Relaxed structures: Bi2TiAlO6

Hydrostatic pressure was applied to Bi2TiAlO6. The atoms and the lattice relaxed at each pressure.

Bi2TiAlO6 (Fm-3m), unstable to distortion according to a learned potential, relaxed in r2SCAN (VASP):
{"group": "Fm-3m", "cell": {"a": 7.711}, "sites": [["Al", "4b", 0, 0, 0.5], ["Bi", "8c", 0.25, 0.25, 0.25], ["O", "24e", 0, 0, 0.2545], ["Ti", "4a", 0, 0, 0]]}

Bi2TiAlO6 (Fm-3m), unstable to distortion according to a learned potential, relaxed in PBE (VASP):
{"group": "Fm-3m", "cell": {"a": 7.765}, "sites": [["Al", "4b", 0, 0, 0.5], ["Bi", "8c", 0.25, 0.25, 0.25], ["O", "24e", 0, 0, 0.2543], ["Ti", "4a", 0, 0, 0]]}

Bi2TiAlO6 (Fm-3m), at 3 GPa, relaxed in r2SCAN (VASP):
{"group": "Fm-3m", "cell": {"a": 7.673}, "sites": [["Al", "4b", 0, 0, 0.5], ["Bi", "8c", 0.25, 0.25, 0.25], ["O", "24e", 0, 0, 0.2547], ["Ti", "4a", 0, 0, 0]]}

Bi2TiAlO6 (Fm-3m), at 3 GPa, relaxed in PBEsol (Quantum ESPRESSO):
{"group": "Fm-3m", "cell": {"a": 7.644}, "sites": [["Al", "4b", 0, 0, 0.5], ["Bi", "8c", 0.25, 0.25, 0.25], ["O", "24e", 0, 0, 0.2541], ["Ti", "4a", 0, 0, 0]]}

Bi2TiAlO6 (Fm-3m), at 3 GPa, relaxed in PBE (VASP):
{"group": "Fm-3m", "cell": {"a": 7.724}, "sites": [["Al", "4b", 0, 0, 0.5], ["Bi", "8c", 0.25, 0.25, 0.25], ["O", "24e", 0, 0, 0.2545], ["Ti", "4a", 0, 0, 0]]}

Bi2TiAlO6 (Fm-3m), at 6 GPa, relaxed in r2SCAN (VASP):
{"group": "Fm-3m", "cell": {"a": 7.638}, "sites": [["Al", "4b", 0, 0, 0.5], ["Bi", "8c", 0.25, 0.25, 0.25], ["O", "24e", 0, 0, 0.2548], ["Ti", "4a", 0, 0, 0]]}

Bi2TiAlO6 (Fm-3m), at 6 GPa, relaxed in PBEsol (Quantum ESPRESSO):
{"group": "Fm-3m", "cell": {"a": 7.609}, "sites": [["Al", "4b", 0, 0, 0.5], ["Bi", "8c", 0.25, 0.25, 0.25], ["O", "24e", 0, 0, 0.2543], ["Ti", "4a", 0, 0, 0]]}

Bi2TiAlO6 (Fm-3m), at 6 GPa, relaxed in PBE (VASP):
{"group": "Fm-3m", "cell": {"a": 7.685}, "sites": [["Al", "4b", 0, 0, 0.5], ["Bi", "8c", 0.25, 0.25, 0.25], ["O", "24e", 0, 0, 0.2546], ["Ti", "4a", 0, 0, 0]]}

Bi2TiAlO6 (Fm-3m), at 9 GPa, relaxed in r2SCAN (VASP):
{"group": "Fm-3m", "cell": {"a": 7.605}, "sites": [["Al", "4b", 0, 0, 0.5], ["Bi", "8c", 0.25, 0.25, 0.25], ["O", "24e", 0, 0, 0.255], ["Ti", "4a", 0, 0, 0]]}

Bi2TiAlO6 (Fm-3m), at 9 GPa, relaxed in PBEsol (Quantum ESPRESSO):
{"group": "Fm-3m", "cell": {"a": 7.575}, "sites": [["Al", "4b", 0, 0, 0.5], ["Bi", "8c", 0.25, 0.25, 0.25], ["O", "24e", 0, 0, 0.2544], ["Ti", "4a", 0, 0, 0]]}

Bi2TiAlO6 (Fm-3m), at 9 GPa, relaxed in PBE (VASP):
{"group": "Fm-3m", "cell": {"a": 7.65}, "sites": [["Al", "4b", 0, 0, 0.5], ["Bi", "8c", 0.25, 0.25, 0.25], ["O", "24e", 0, 0, 0.2548], ["Ti", "4a", 0, 0, 0]]}
